Relaxed structures: Tl2ClI

In Tl2ClI, every Tl atom was replaced by K, Ag or Au. Each began in the structure of Tl2ClI, and the atoms and the lattice relaxed within its symmetry.

K2ClI (Amm2), unstable to distortion according to a learned potential, relaxed in rev-vdW-DF2 (VASP):
{"group": "Amm2", "cell": {"a": 5.07, "b": 4.38, "c": 13.091}, "sites": [["Cl", "2b", 0.5, 0, 0.869], ["I", "2a", 0, 0, 0.112], ["K", "2a", 0, 0, 0.3816], ["K", "2b", 0.5, 0, 0.6374]]}

K2ClI (Amm2), unstable to distortion according to a learned potential, relaxed in LDA (SIESTA):
{"group": "Amm2", "cell": {"a": 4.988, "b": 4.188, "c": 12.328}, "sites": [["Cl", "2b", 0.5, 0, 0.8751], ["I", "2a", 0, 0, 0.1101], ["K", "2a", 0, 0, 0.3817], ["K", "2b", 0.5, 0, 0.6331]]}

Ag2ClI (Amm2), unstable to distortion according to a learned potential, relaxed in LDA (SIESTA) (doubtful: it relaxed to a cell whose proportions differ from the given one's by over 8%):
{"group": "Amm2", "cell": {"a": 4.13, "b": 3.805, "c": 11.001}, "sites": [["Ag", "2a", 0, 0, 0.4053], ["Ag", "2b", 0.5, 0, 0.5774], ["Cl", "2b", 0.5, 0, 0.8718], ["I", "2a", 0, 0, 0.1455]]}

Au2ClI (Amm2), unstable to distortion according to a learned potential, relaxed in LDA (SIESTA):
{"group": "Amm2", "cell": {"a": 3.908, "b": 4.191, "c": 10.514}, "sites": [["Au", "2a", 0, 0, 0.5895], ["Au", "2b", 0.5, 0, 0.4027], ["Cl", "2b", 0.5, 0, 0.1464], ["I", "2a", 0, 0, 0.8613]]}

K2ClI (Amm2), held on the lattice of Tl2ClI, relaxed in rev-vdW-DF2 (VASP):
{"group": "Amm2", "cell": {"a": 5.032, "b": 4.519, "c": 12.502}, "sites": [["Cl", "2b", 0.5, 0, 0.8719], ["I", "2a", 0, 0, 0.1136], ["K", "2a", 0, 0, 0.3841], ["K", "2b", 0.5, 0, 0.6304]]}

K2ClI (Amm2), held on the lattice of Tl2ClI, relaxed in LDA (SIESTA):
{"group": "Amm2", "cell": {"a": 4.824, "b": 4.384, "c": 11.937}, "sites": [["Cl", "2b", 0.5, 0, 0.8756], ["I", "2a", 0, 0, 0.1111], ["K", "2a", 0, 0, 0.384], ["K", "2b", 0.5, 0, 0.6293]]}
